Relaxed structures: Cs2LiFeCl6

In Cs2LiFeCl6, every Fe atom was replaced by Sc, Mn, Co or In. Each began in the structure of Cs2LiFeCl6, and the atoms and the lattice relaxed within its symmetry.

Cs2LiFeCl6 (Fm-3m), spin-polarized, not the ground state, relaxed in r2SCAN (VASP):
{"group": "Fm-3m", "cell": {"a": 10.128}, "sites": [["Cl", "24e", 0, 0, 0.2621], ["Cs", "8c", 0.25, 0.25, 0.25], ["Fe", "4b", 0, 0, 0.5], ["Li", "4a", 0, 0, 0]]}

Cs2LiFeCl6 (Fm-3m), spin-polarized, not the ground state, relaxed in PBEsol (VASP):
{"group": "Fm-3m", "cell": {"a": 9.995}, "sites": [["Cl", "24e", 0, 0, 0.2612], ["Cs", "8c", 0.25, 0.25, 0.25], ["Fe", "4b", 0, 0, 0.5], ["Li", "4a", 0, 0, 0]]}

Cs2LiFeCl6 (Fm-3m), spin-polarized, not the ground state, relaxed in optPBE-vdW (VASP):
{"group": "Fm-3m", "cell": {"a": 10.193}, "sites": [["Cl", "24e", 0, 0, 0.2608], ["Cs", "8c", 0.25, 0.25, 0.25], ["Fe", "4b", 0, 0, 0.5], ["Li", "4a", 0, 0, 0]]}

Cs2LiFeCl6 (Fm-3m), spin-polarized, not the ground state, relaxed in TPSS (VASP):
{"group": "Fm-3m", "cell": {"a": 10.22}, "sites": [["Cl", "24e", 0, 0, 0.2631], ["Cs", "8c", 0.25, 0.25, 0.25], ["Fe", "4b", 0, 0, 0.5], ["Li", "4a", 0, 0, 0]]}

Cs2LiScCl6 (Fm-3m), relaxed in r2SCAN (VASP):
{"group": "Fm-3m", "cell": {"a": 10.271}, "sites": [["Cl", "24e", 0, 0, 0.2562], ["Cs", "8c", 0.25, 0.25, 0.25], ["Li", "4a", 0, 0, 0], ["Sc", "4b", 0, 0, 0.5]]}

Cs2LiScCl6 (Fm-3m), relaxed in PBEsol (VASP):
{"group": "Fm-3m", "cell": {"a": 10.146}, "sites": [["Cl", "24e", 0, 0, 0.2555], ["Cs", "8c", 0.25, 0.25, 0.25], ["Li", "4a", 0, 0, 0], ["Sc", "4b", 0, 0, 0.5]]}

Cs2LiScCl6 (Fm-3m), relaxed in optPBE-vdW (VASP):
{"group": "Fm-3m", "cell": {"a": 10.325}, "sites": [["Cl", "24e", 0, 0, 0.2561], ["Cs", "8c", 0.25, 0.25, 0.25], ["Li", "4a", 0, 0, 0], ["Sc", "4b", 0, 0, 0.5]]}

Cs2LiScCl6 (Fm-3m), relaxed in TPSS (VASP):
{"group": "Fm-3m", "cell": {"a": 10.361}, "sites": [["Cl", "24e", 0, 0, 0.2576], ["Cs", "8c", 0.25, 0.25, 0.25], ["Li", "4a", 0, 0, 0], ["Sc", "4b", 0, 0, 0.5]]}

Cs2LiMnCl6 (Fm-3m), spin-polarized, unstable to distortion according to a learned potential, relaxed in PBEsol (VASP):
{"group": "Fm-3m", "cell": {"a": 9.976}, "sites": [["Cl", "24e", 0, 0, 0.2619], ["Cs", "8c", 0.25, 0.25, 0.25], ["Li", "4a", 0, 0, 0], ["Mn", "4b", 0, 0, 0.5]]}

Cs2LiMnCl6 (Fm-3m), spin-polarized, unstable to distortion according to a learned potential, relaxed in optPBE-vdW (VASP):
{"group": "Fm-3m", "cell": {"a": 10.173}, "sites": [["Cl", "24e", 0, 0, 0.2615], ["Cs", "8c", 0.25, 0.25, 0.25], ["Li", "4a", 0, 0, 0], ["Mn", "4b", 0, 0, 0.5]]}

Cs2LiMnCl6 (Fm-3m), spin-polarized, unstable to distortion according to a learned potential, relaxed in TPSS (VASP):
{"group": "Fm-3m", "cell": {"a": 10.195}, "sites": [["Cl", "24e", 0, 0, 0.2634], ["Cs", "8c", 0.25, 0.25, 0.25], ["Li", "4a", 0, 0, 0], ["Mn", "4b", 0, 0, 0.5]]}

Cs2LiInCl6 (Fm-3m), relaxed in r2SCAN (VASP):
{"group": "Fm-3m", "cell": {"a": 10.327}, "sites": [["Cl", "24e", 0, 0, 0.2544], ["Cs", "8c", 0.25, 0.25, 0.25], ["In", "4b", 0, 0, 0.5], ["Li", "4a", 0, 0, 0]]}

Cs2LiInCl6 (Fm-3m), relaxed in optPBE-vdW (VASP):
{"group": "Fm-3m", "cell": {"a": 10.407}, "sites": [["Cl", "24e", 0, 0, 0.2532], ["Cs", "8c", 0.25, 0.25, 0.25], ["In", "4b", 0, 0, 0.5], ["Li", "4a", 0, 0, 0]]}

Cs2LiInCl6 (Fm-3m), relaxed in TPSS (VASP):
{"group": "Fm-3m", "cell": {"a": 10.447}, "sites": [["Cl", "24e", 0, 0, 0.2554], ["Cs", "8c", 0.25, 0.25, 0.25], ["In", "4b", 0, 0, 0.5], ["Li", "4a", 0, 0, 0]]}

Cs2LiInCl6 (Fm-3m), held on the lattice of Cs2LiFeCl6, relaxed in r2SCAN (VASP):
{"group": "Fm-3m", "cell": {"a": 10.129}, "sites": [["Cl", "24e", 0, 0, 0.2515], ["Cs", "8c", 0.25, 0.25, 0.25], ["In", "4b", 0, 0, 0.5], ["Li", "4a", 0, 0, 0]]}

Cs2LiInCl6 (Fm-3m), held on the lattice of Cs2LiFeCl6, relaxed in PBEsol (VASP):
{"group": "Fm-3m", "cell": {"a": 9.997}, "sites": [["Cl", "24e", 0, 0, 0.2499], ["Cs", "8c", 0.25, 0.25, 0.25], ["In", "4b", 0, 0, 0.5], ["Li", "4a", 0, 0, 0]]}

Cs2LiInCl6 (Fm-3m), held on the lattice of Cs2LiFeCl6, relaxed in optPBE-vdW (VASP):
{"group": "Fm-3m", "cell": {"a": 10.193}, "sites": [["Cl", "24e", 0, 0, 0.2504], ["Cs", "8c", 0.25, 0.25, 0.25], ["In", "4b", 0, 0, 0.5], ["Li", "4a", 0, 0, 0]]}

Cs2LiInCl6 (Fm-3m), held on the lattice of Cs2LiFeCl6, relaxed in TPSS (VASP):
{"group": "Fm-3m", "cell": {"a": 10.22}, "sites": [["Cl", "24e", 0, 0, 0.252], ["Cs", "8c", 0.25, 0.25, 0.25], ["In", "4b", 0, 0, 0.5], ["Li", "4a", 0, 0, 0]]}
